Rb2Li2PtO4 (C2/m)

This crystal was modelled from K2Li2PtO4 (C2/m) by replacing K by Rb.

r2SCAN: meta-GGA DFT (our DFT code), gave the structure
HSE06: hybrid DFT (our DFT code), at the r2SCAN geometry
PBEsol: plane-wave DFT (our DFT code), relaxed for itself
SevenNet-0: machine-learned potential, relaxed for itself

Computing times, on virtual CPUs of a shared AMD EPYC server
Method | k-points | One run
r2SCAN (our DFT code) | 8×5×8 | 73 s on 1 CPU
PBEsol (our DFT code) | 8×5×8 | 50 s on 1 CPU
mBEEF (VASP) | 8×5×8 | not given
HSE06 (our DFT code) | 5×3×5 | 56 s on 1 CPU
HISS (our DFT code) | 5×3×5 | 65 s on 1 CPU
HSE06+BSE (VASP) | 8×5×8 | not given
SevenNet-0 | n/a | under 1 s on 1 CPU
One run is the wall time to compute the 9-atom cell from scratch, at fixed geometry with those k-points, plus any analysis of its bands, orbitals and charges, which differs between methods. The time of a method with +BSE in its name includes its semilocal bands and screening, but not the run whose gap it borrows.

Spin-orbit coupling is left out of the properties listed below, though the crystal holds Pt.

data_Rb2Li2PtO4
_symmetry_space_group_name_H-M 'C2/m'
_symmetry_Int_Tables_number 12
_cell_length_a 12.062
_cell_length_b 3.3
_cell_length_c 6.169
_cell_angle_alpha 90
_cell_angle_beta 107.8
_cell_angle_gamma 90
loop_
_atom_site_label
_atom_site_fract_x
_atom_site_fract_y
_atom_site_fract_z
Li1 0.3221 0 0.0005
O1 0.1813 0 0.1331
O2 0.4831 0 0.1946
Rb1 0.1384 0 0.5573
Pt1 0 0 0

Property | r2SCAN | HSE06 | PBEsol | SevenNet-0
Band gap (eV) | 1.49 | 2.84 | 1.09 | n/a
Formation energy (eV/atom) | −1.450 | n/a | −1.346 | −1.274
Volume per atom (Å³) | 12.99 | n/a | 12.81 | 13.63
Mean static permittivity | 9.8 | n/a | n/a | n/a
Bulk modulus (GPa) | n/a | n/a | 75 | 69
Harmonic-mean electron mass (m_e) | 3.128 | n/a | 3.073 | n/a

In r2SCAN the gap is indirect; the valence edge is mainly O p and Pt d; the conduction edge is mainly Pt d and O p. The hybrid HISS in our DFT code disagrees on the band gap, giving 3.76 eV. Excitons were added by the Bethe-Salpeter equation (HSE06+BSE, in VASP), on r2SCAN bands moved rigidly to the gap of HSE06. In tests, such excitons' binding energies lay 10 to 90% above those of published calculations. The ions are held still. In a polar crystal their screening weakens the real binding, at times severalfold if it is well under 1 eV. In HSE06+BSE, the lowest direct exciton's binding energy is 1.62 eV. The binding energy counts from the smallest direct gap, and that exciton is dark or weak.

At 0 K, r2SCAN finds no imaginary vibration at the zone centre.